Relaxed structures: Fe8Ga

Films of Fe8Ga with (110) faces were cut to different thicknesses. Each has the bulk's composition, and bare surfaces. The in-plane lattice was held at the bulk's, and all atoms relaxed.

Fe8Ga (I4/mmm), spin-polarized, relaxed in PBEsol:
{"group": "I4/mmm", "cell": {"a": 8.415, "c": 2.811}, "sites": [["Fe", "8h", 0.1708, 0.1708, 0.5], ["Fe", "8i", 0, 0.3324, 0], ["Ga", "2a", 0, 0, 0]]}

Fe8Ga (I4/mmm), spin-polarized, relaxed in r2SCAN+rVV10:
{"group": "I4/mmm", "cell": {"a": 8.505, "c": 2.942}, "sites": [["Fe", "8h", 0.1694, 0.1694, 0.5], ["Fe", "8i", 0, 0.3336, 0], ["Ga", "2a", 0, 0, 0]]}

The (110) surface of Fe8Ga (I4/mmm), 6.0 Å film, spin-polarized, relaxed in r2SCAN:
9
Lattice="6.2127 -0.0505 0 -0.6793 2.8757 0 0 0 17.0655" pbc="T T F"
Fe 0 0 6.419
Fe 3.922 0.926 6.582
Fe 1.612 1.899 6.582
Fe 1.961 0.463 8.533
Ga -0.34 1.438 8.533
Fe 3.573 2.362 8.533
Fe 3.922 0.926 10.483
Fe 1.612 1.899 10.483
Fe 0 0 10.647

The (110) surface of Fe8Ga (I4/mmm), 6.0 Å film, spin-polarized, relaxed in PBEsol:
9
Lattice="6.1145 0.0002 0 -0.6462 2.7357 0 0 0 17.0655" pbc="T T F"
Fe 0 0 6.441
Fe 3.877 0.916 6.575
Fe 1.591 1.82 6.575
Fe 1.969 0.465 8.533
Ga -0.323 1.368 8.533
Fe 3.5 2.271 8.533
Fe 3.877 0.916 10.49
Fe 1.591 1.82 10.49
Fe 0 0 10.624

The (110) surface of Fe8Ga (I4/mmm), 11.9 Å film, spin-polarized, relaxed in r2SCAN:
18
Lattice="6.2127 -0.0505 0 -0.6793 2.8757 0 0 0 23.0158" pbc="T T F"
Fe 0 0 6.376
Fe 3.92 0.926 6.55
Fe 1.613 1.899 6.55
Fe 1.977 0.467 8.488
Ga -0.34 1.438 8.489
Fe 3.556 2.358 8.488
Fe 0 0 10.535
Fe 3.916 0.925 10.508
Fe 1.617 1.9 10.508
Fe 1.957 0.462 12.507
Fe -0.34 1.438 12.481
Fe 3.576 2.363 12.507
Ga 0 0 14.527
Fe 3.896 0.92 14.528
Fe 1.638 1.905 14.528
Fe 1.953 0.461 16.465
Fe 3.581 2.364 16.465
Fe -0.34 1.438 16.639

The (110) surface of Fe8Ga (I4/mmm), 11.9 Å film, spin-polarized, relaxed in PBEsol:
18
Lattice="6.1145 0.0002 0 -0.6462 2.7357 0 0 0 23.0158" pbc="T T F"
Fe 0 0 6.421
Fe 3.874 0.915 6.605
Fe 1.595 1.821 6.605
Fe 1.972 0.466 8.544
Ga -0.323 1.368 8.509
Fe 3.497 2.27 8.544
Fe 3.869 0.914 10.519
Fe 1.6 1.822 10.519
Fe 0 0 10.561
Fe 1.923 0.454 12.497
Fe -0.323 1.368 12.455
Fe 3.546 2.282 12.497
Ga 0 0 14.506
Fe 3.82 0.902 14.471
Fe 1.648 1.834 14.471
Fe 1.918 0.453 16.41
Fe 3.551 2.283 16.41
Fe -0.323 1.368 16.595

The (110) surface of Fe8Ga (I4/mmm), 17.9 Å film, spin-polarized, relaxed in r2SCAN:
27
Lattice="6.2127 -0.0505 0 -0.6793 2.8757 0 0 0 28.9661" pbc="T T F"
Fe 0 0 6.337
Fe 3.921 0.926 6.507
Fe 1.612 1.899 6.507
Fe 1.98 0.468 8.445
Fe 3.554 2.358 8.445
Ga -0.34 1.438 8.452
Fe 0 0 10.496
Fe 3.916 0.925 10.465
Fe 1.618 1.9 10.465
Fe -0.34 1.438 12.439
Fe 1.959 0.463 12.47
Fe 3.574 2.362 12.47
Ga 0 0 14.483
Fe 3.881 0.917 14.483
Fe 1.652 1.908 14.483
Fe 1.959 0.463 16.497
Fe -0.34 1.438 16.527
Fe 3.574 2.362 16.497
Fe 0 0 18.47
Fe 3.916 0.925 18.501
Fe 1.618 1.9 18.501
Fe 1.98 0.468 20.521
Ga -0.34 1.438 20.514
Fe 3.554 2.358 20.521
Fe 3.921 0.926 22.459
Fe 1.612 1.899 22.459
Fe 0 0 22.629

The (110) surface of Fe8Ga (I4/mmm), 17.9 Å film, spin-polarized, relaxed in PBEsol:
27
Lattice="6.1145 0.0002 0 -0.6462 2.7357 0 0 0 28.9661" pbc="T T F"
Fe 0 0 6.414
Fe 3.873 0.915 6.605
Fe 1.595 1.821 6.605
Fe 1.972 0.466 8.544
Ga -0.323 1.368 8.506
Fe 3.496 2.27 8.544
Fe 3.868 0.914 10.518
Fe 1.601 1.822 10.518
Fe 0 0 10.557
Fe -0.323 1.368 12.447
Fe 1.924 0.454 12.505
Fe 3.544 2.281 12.505
Ga 0 0 14.483
Fe 3.815 0.901 14.483
Fe 1.654 1.835 14.483
Fe 1.924 0.454 16.461
Fe -0.323 1.368 16.519
Fe 3.544 2.281 16.461
Fe 0 0 18.41
Fe 3.868 0.914 18.448
Fe 1.601 1.822 18.448
Fe 1.972 0.466 20.422
Fe 3.496 2.27 20.422
Ga -0.323 1.368 20.46
Fe 3.873 0.915 22.361
Fe 1.595 1.821 22.361
Fe 0 0 22.552

The (110) surface of Fe8Ga (I4/mmm), 17.9 Å film, spin-polarized, relaxed in r2SCAN+rVV10:
27
Lattice="6.1885 -0.0516 0 -0.6772 2.8669 0 0 0 28.9661" pbc="T T F"
Fe 0 0 6.365
Fe 3.904 0.922 6.535
Fe 1.607 1.893 6.535
Fe 1.97 0.465 8.471
Ga -0.339 1.433 8.473
Fe 3.541 2.35 8.471
Fe 0 0 10.509
Fe 3.901 0.921 10.482
Fe 1.611 1.894 10.482
Fe -0.339 1.433 12.448
Fe 1.951 0.461 12.478
Fe 3.56 2.354 12.478
Ga 0 0 14.483
Fe 3.867 0.913 14.483
Fe 1.644 1.902 14.483
Fe 1.951 0.461 16.488
Fe -0.339 1.433 16.518
Fe 3.56 2.354 16.488
Fe 0 0 18.457
Fe 3.901 0.921 18.484
Fe 1.611 1.894 18.484
Fe 1.97 0.465 20.495
Ga -0.339 1.433 20.493
Fe 3.541 2.35 20.495
Fe 3.904 0.922 22.431
Fe 1.607 1.893 22.431
Fe 0 0 22.602
